Relaxed structures: In2Ga2SSe3

Biaxial strain was applied to In2Ga2SSe3 in the (001) plane. Positive strain is tensile. Indices refer to the conventional cell of the ordered crystal (Pm). The atoms and the rest of the lattice relaxed, so that the only stress is the imposed one.

In2Ga2SSe3 (Pm), relaxed in rVV10 (our DFT code):
{"group": "Pm", "cell": {"a": 6.82, "b": 3.907, "c": 8.478, "beta": 105.32}, "sites": [["Ga", "1a", 0.9988, 0, 0.9868], ["Ga", "1b", 0.6096, 0.5, 0.345], ["In", "1a", 0.1069, 0, 0.3125], ["In", "1b", 0.5038, 0.5, 0.0186], ["S", "1b", 0.1163, 0.5, 0.8689], ["Se", "1a", 0.6266, 0, 0.8486], ["Se", "1a", 0.8203, 0, 0.4798], ["Se", "1b", 0.3332, 0.5, 0.486]]}

In2Ga2SSe3 (Pm), relaxed in r2SCAN+D4 (our DFT code):
{"group": "Pm", "cell": {"a": 6.671, "b": 3.823, "c": 8.563, "beta": 104.86}, "sites": [["Ga", "1a", 0.9997, 0, 0.992], ["Ga", "1b", 0.6082, 0.5, 0.3399], ["In", "1a", 0.1055, 0, 0.308], ["In", "1b", 0.5059, 0.5, 0.0233], ["S", "1b", 0.1188, 0.5, 0.8781], ["Se", "1a", 0.6295, 0, 0.8577], ["Se", "1a", 0.8169, 0, 0.4706], ["Se", "1b", 0.3309, 0.5, 0.4767]]}

In2Ga2SSe3 (Pm), relaxed in LDA (CP2K):
{"group": "Pm", "cell": {"a": 6.604, "b": 3.784, "c": 8.319, "beta": 105.08}, "sites": [["Ga", "1a", 0.9998, 0, 0.9886], ["Ga", "1b", 0.6089, 0.5, 0.3433], ["In", "1a", 0.1061, 0, 0.3103], ["In", "1b", 0.5045, 0.5, 0.0209], ["S", "1b", 0.1171, 0.5, 0.869], ["Se", "1a", 0.6265, 0, 0.8494], ["Se", "1a", 0.8202, 0, 0.4792], ["Se", "1b", 0.3323, 0.5, 0.4854]]}

In2Ga2SSe3 (Pm), -1% biaxial strain in the (001) plane, relaxed in r2SCAN+D3(BJ) (our DFT code):
{"group": "Pm", "cell": {"a": 6.597, "b": 3.78, "c": 8.567, "beta": 104.7}, "sites": [["Ga", "1a", 0.9991, 0, 0.9907], ["Ga", "1b", 0.6087, 0.5, 0.3413], ["In", "1a", 0.1047, 0, 0.306], ["In", "1b", 0.5069, 0.5, 0.0253], ["S", "1b", 0.1193, 0.5, 0.8759], ["Se", "1a", 0.6275, 0, 0.856], ["Se", "1a", 0.8191, 0, 0.473], ["Se", "1b", 0.33, 0.5, 0.4781]]}

In2Ga2SSe3 (Pm), -1% biaxial strain in the (001) plane, relaxed in rVV10 (our DFT code):
{"group": "Pm", "cell": {"a": 6.752, "b": 3.868, "c": 8.528, "beta": 105.08}, "sites": [["Ga", "1a", 0.9985, 0, 0.9867], ["Ga", "1b", 0.6097, 0.5, 0.3453], ["In", "1a", 0.1057, 0, 0.3098], ["In", "1b", 0.5054, 0.5, 0.0213], ["S", "1b", 0.1175, 0.5, 0.8688], ["Se", "1a", 0.6254, 0, 0.8483], ["Se", "1a", 0.8215, 0, 0.4805], ["Se", "1b", 0.3318, 0.5, 0.4856]]}

In2Ga2SSe3 (Pm), -1% biaxial strain in the (001) plane, relaxed in r2SCAN+D4 (our DFT code):
{"group": "Pm", "cell": {"a": 6.604, "b": 3.784, "c": 8.611, "beta": 104.65}, "sites": [["Ga", "1a", 0.9993, 0, 0.9917], ["Ga", "1b", 0.6085, 0.5, 0.3403], ["In", "1a", 0.1045, 0, 0.3055], ["In", "1b", 0.5072, 0.5, 0.0258], ["S", "1b", 0.1197, 0.5, 0.8776], ["Se", "1a", 0.628, 0, 0.8574], ["Se", "1a", 0.8184, 0, 0.4714], ["Se", "1b", 0.3298, 0.5, 0.4764]]}

In2Ga2SSe3 (Pm), -1% biaxial strain in the (001) plane, relaxed in HSE06+D3(BJ) (our DFT code):
{"group": "Pm", "cell": {"a": 6.54, "b": 3.749, "c": 8.338, "beta": 104.96}, "sites": [["Ga", "1a", 0.9984, 0, 0.986], ["Ga", "1b", 0.61, 0.5, 0.3458], ["In", "1a", 0.1058, 0, 0.3088], ["In", "1b", 0.5054, 0.5, 0.0223], ["S", "1b", 0.1176, 0.5, 0.8673], ["Se", "1a", 0.6242, 0, 0.8486], ["Se", "1a", 0.8229, 0, 0.4811], ["Se", "1b", 0.331, 0.5, 0.4862]]}

In2Ga2SSe3 (Pm), -1% biaxial strain in the (001) plane, relaxed in LDA (CP2K):
{"group": "Pm", "cell": {"a": 6.538, "b": 3.746, "c": 8.374, "beta": 104.83}, "sites": [["Ga", "1a", 0.9995, 0, 0.9886], ["Ga", "1b", 0.609, 0.5, 0.3434], ["In", "1a", 0.1049, 0, 0.3076], ["In", "1b", 0.5061, 0.5, 0.0237], ["S", "1b", 0.1183, 0.5, 0.8691], ["Se", "1a", 0.6254, 0, 0.8494], ["Se", "1a", 0.8215, 0, 0.4797], ["Se", "1b", 0.3307, 0.5, 0.4848]]}

In2Ga2SSe3 (Pm), -2% biaxial strain in the (001) plane, relaxed in r2SCAN+D3(BJ) (our DFT code):
{"group": "Pm", "cell": {"a": 6.531, "b": 3.742, "c": 8.61, "beta": 104.47}, "sites": [["Ga", "1a", 0.9988, 0, 0.9903], ["Ga", "1b", 0.6089, 0.5, 0.3417], ["In", "1a", 0.1035, 0, 0.3036], ["In", "1b", 0.5085, 0.5, 0.0278], ["S", "1b", 0.1205, 0.5, 0.8754], ["Se", "1a", 0.6261, 0, 0.8555], ["Se", "1a", 0.8205, 0, 0.474], ["Se", "1b", 0.3285, 0.5, 0.4779]]}

In2Ga2SSe3 (Pm), -2% biaxial strain in the (001) plane, relaxed in rVV10 (our DFT code):
{"group": "Pm", "cell": {"a": 6.684, "b": 3.829, "c": 8.579, "beta": 104.83}, "sites": [["Ga", "1a", 0.9979, 0, 0.9863], ["Ga", "1b", 0.61, 0.5, 0.3458], ["In", "1a", 0.1048, 0, 0.307], ["In", "1b", 0.5069, 0.5, 0.0241], ["S", "1b", 0.1186, 0.5, 0.8687], ["Se", "1a", 0.6239, 0, 0.8482], ["Se", "1a", 0.823, 0, 0.4811], ["Se", "1b", 0.3304, 0.5, 0.4851]]}

In2Ga2SSe3 (Pm), -2% biaxial strain in the (001) plane, relaxed in r2SCAN+D4 (our DFT code):
{"group": "Pm", "cell": {"a": 6.537, "b": 3.746, "c": 8.654, "beta": 104.41}, "sites": [["Ga", "1a", 0.999, 0, 0.9913], ["Ga", "1b", 0.6087, 0.5, 0.3407], ["In", "1a", 0.1033, 0, 0.3032], ["In", "1b", 0.5087, 0.5, 0.0282], ["S", "1b", 0.1209, 0.5, 0.8772], ["Se", "1a", 0.6267, 0, 0.8569], ["Se", "1a", 0.8198, 0, 0.4724], ["Se", "1b", 0.3283, 0.5, 0.4763]]}

In2Ga2SSe3 (Pm), -2% biaxial strain in the (001) plane, relaxed in HSE06+D3(BJ) (our DFT code):
{"group": "Pm", "cell": {"a": 6.474, "b": 3.711, "c": 8.379, "beta": 104.73}, "sites": [["Ga", "1a", 0.9979, 0, 0.9855], ["Ga", "1b", 0.6103, 0.5, 0.3464], ["In", "1a", 0.1047, 0, 0.3063], ["In", "1b", 0.5069, 0.5, 0.0248], ["S", "1b", 0.1188, 0.5, 0.8668], ["Se", "1a", 0.6226, 0, 0.848], ["Se", "1a", 0.8245, 0, 0.4823], ["Se", "1b", 0.3296, 0.5, 0.4861]]}

In2Ga2SSe3 (Pm), -2% biaxial strain in the (001) plane, relaxed in LDA (CP2K):
{"group": "Pm", "cell": {"a": 6.472, "b": 3.708, "c": 8.428, "beta": 104.6}, "sites": [["Ga", "1a", 0.9988, 0, 0.9884], ["Ga", "1b", 0.6094, 0.5, 0.3437], ["In", "1a", 0.1038, 0, 0.3049], ["In", "1b", 0.5076, 0.5, 0.0264], ["S", "1b", 0.1195, 0.5, 0.8691], ["Se", "1a", 0.6237, 0, 0.8493], ["Se", "1a", 0.8232, 0, 0.4803], ["Se", "1b", 0.3294, 0.5, 0.4841]]}

In2Ga2SSe3 (Pm), -3% biaxial strain in the (001) plane, relaxed in r2SCAN+D3(BJ) (our DFT code):
{"group": "Pm", "cell": {"a": 6.464, "b": 3.704, "c": 8.651, "beta": 104.25}, "sites": [["Ga", "1a", 0.9983, 0, 0.9898], ["Ga", "1b", 0.6093, 0.5, 0.3423], ["In", "1a", 0.1025, 0, 0.3011], ["In", "1b", 0.5099, 0.5, 0.0302], ["S", "1b", 0.1217, 0.5, 0.8749], ["Se", "1a", 0.6244, 0, 0.855], ["Se", "1a", 0.8222, 0, 0.4751], ["Se", "1b", 0.3271, 0.5, 0.4777]]}

In2Ga2SSe3 (Pm), -3% biaxial strain in the (001) plane, relaxed in rVV10 (our DFT code):
{"group": "Pm", "cell": {"a": 6.616, "b": 3.79, "c": 8.627, "beta": 104.59}, "sites": [["Ga", "1a", 0.9973, 0, 0.9858], ["Ga", "1b", 0.6102, 0.5, 0.3463], ["In", "1a", 0.1037, 0, 0.3043], ["In", "1b", 0.5085, 0.5, 0.0268], ["S", "1b", 0.1199, 0.5, 0.8685], ["Se", "1a", 0.6224, 0, 0.848], ["Se", "1a", 0.8246, 0, 0.4818], ["Se", "1b", 0.3287, 0.5, 0.4847]]}

In2Ga2SSe3 (Pm), -3% biaxial strain in the (001) plane, relaxed in r2SCAN+D4 (our DFT code):
{"group": "Pm", "cell": {"a": 6.471, "b": 3.708, "c": 8.696, "beta": 104.21}, "sites": [["Ga", "1a", 0.9985, 0, 0.9908], ["Ga", "1b", 0.609, 0.5, 0.3413], ["In", "1a", 0.1023, 0, 0.3007], ["In", "1b", 0.5102, 0.5, 0.0306], ["S", "1b", 0.1221, 0.5, 0.8766], ["Se", "1a", 0.625, 0, 0.8565], ["Se", "1a", 0.8215, 0, 0.4735], ["Se", "1b", 0.3268, 0.5, 0.4761]]}

In2Ga2SSe3 (Pm), -3% biaxial strain in the (001) plane, relaxed in HSE06+D3(BJ) (our DFT code):
{"group": "Pm", "cell": {"a": 6.408, "b": 3.673, "c": 8.418, "beta": 104.51}, "sites": [["Ga", "1a", 0.9973, 0, 0.9849], ["Ga", "1b", 0.6107, 0.5, 0.347], ["In", "1a", 0.1036, 0, 0.3038], ["In", "1b", 0.5085, 0.5, 0.0273], ["S", "1b", 0.1201, 0.5, 0.8663], ["Se", "1a", 0.6208, 0, 0.8473], ["Se", "1a", 0.8264, 0, 0.4835], ["Se", "1b", 0.3281, 0.5, 0.486]]}

In2Ga2SSe3 (Pm), -3% biaxial strain in the (001) plane, relaxed in LDA (CP2K):
{"group": "Pm", "cell": {"a": 6.406, "b": 3.67, "c": 8.48, "beta": 104.36}, "sites": [["Ga", "1a", 0.9983, 0, 0.988], ["Ga", "1b", 0.6097, 0.5, 0.3441], ["In", "1a", 0.1027, 0, 0.3022], ["In", "1b", 0.5092, 0.5, 0.0291], ["S", "1b", 0.121, 0.5, 0.8691], ["Se", "1a", 0.6221, 0, 0.8492], ["Se", "1a", 0.8248, 0, 0.481], ["Se", "1b", 0.3277, 0.5, 0.4835]]}

In2Ga2SSe3 (Pm), -3% biaxial strain in the (001) plane, other dimensions held, relaxed in r2SCAN+D3(BJ) (our DFT code):
{"group": "Pm", "cell": {"a": 6.464, "b": 3.704, "c": 8.505, "beta": 104.5}, "sites": [["Ga", "1a", 0.9977, 0, 0.9867], ["Ga", "1b", 0.61, 0.5, 0.3454], ["In", "1a", 0.1032, 0, 0.3027], ["In", "1b", 0.509, 0.5, 0.0286], ["S", "1b", 0.1204, 0.5, 0.87], ["Se", "1a", 0.623, 0, 0.8509], ["Se", "1a", 0.8241, 0, 0.4795], ["Se", "1b", 0.328, 0.5, 0.4824]]}

In2Ga2SSe3 (Pm), -3% biaxial strain in the (001) plane, other dimensions held, relaxed in rVV10 (our DFT code):
{"group": "Pm", "cell": {"a": 6.616, "b": 3.79, "c": 8.46, "beta": 104.88}, "sites": [["Ga", "1a", 0.997, 0, 0.9828], ["Ga", "1b", 0.611, 0.5, 0.3492], ["In", "1a", 0.105, 0, 0.3064], ["In", "1b", 0.5067, 0.5, 0.0247], ["S", "1b", 0.1178, 0.5, 0.8629], ["Se", "1a", 0.6211, 0, 0.844], ["Se", "1a", 0.8265, 0, 0.4862], ["Se", "1b", 0.3303, 0.5, 0.49]]}

In2Ga2SSe3 (Pm), -3% biaxial strain in the (001) plane, other dimensions held, relaxed in r2SCAN+D4 (our DFT code):
{"group": "Pm", "cell": {"a": 6.471, "b": 3.708, "c": 8.548, "beta": 104.45}, "sites": [["Ga", "1a", 0.9979, 0, 0.9877], ["Ga", "1b", 0.6098, 0.5, 0.3443], ["In", "1a", 0.1032, 0, 0.3025], ["In", "1b", 0.5091, 0.5, 0.0288], ["S", "1b", 0.1206, 0.5, 0.8716], ["Se", "1a", 0.6236, 0, 0.8523], ["Se", "1a", 0.8233, 0, 0.478], ["Se", "1b", 0.328, 0.5, 0.4809]]}

In2Ga2SSe3 (Pm), -3% biaxial strain in the (001) plane, other dimensions held, relaxed in HSE06+D3(BJ) (our DFT code):
{"group": "Pm", "cell": {"a": 6.408, "b": 3.673, "c": 8.28, "beta": 104.76}, "sites": [["Ga", "1a", 0.9969, 0, 0.9821], ["Ga", "1b", 0.6113, 0.5, 0.3498], ["In", "1a", 0.1044, 0, 0.3054], ["In", "1b", 0.5074, 0.5, 0.0258], ["S", "1b", 0.1187, 0.5, 0.8617], ["Se", "1a", 0.6196, 0, 0.8437], ["Se", "1a", 0.828, 0, 0.4874], ["Se", "1b", 0.3291, 0.5, 0.4903]]}

In2Ga2SSe3 (Pm), -3% biaxial strain in the (001) plane, other dimensions held, relaxed in LDA (CP2K):
{"group": "Pm", "cell": {"a": 6.406, "b": 3.67, "c": 8.303, "beta": 104.65}, "sites": [["Ga", "1a", 0.9974, 0, 0.9841], ["Ga", "1b", 0.6107, 0.5, 0.348], ["In", "1a", 0.1038, 0, 0.3041], ["In", "1b", 0.5079, 0.5, 0.0271], ["S", "1b", 0.1192, 0.5, 0.8628], ["Se", "1a", 0.6202, 0, 0.8439], ["Se", "1a", 0.8272, 0, 0.4866], ["Se", "1b", 0.3289, 0.5, 0.4895]]}
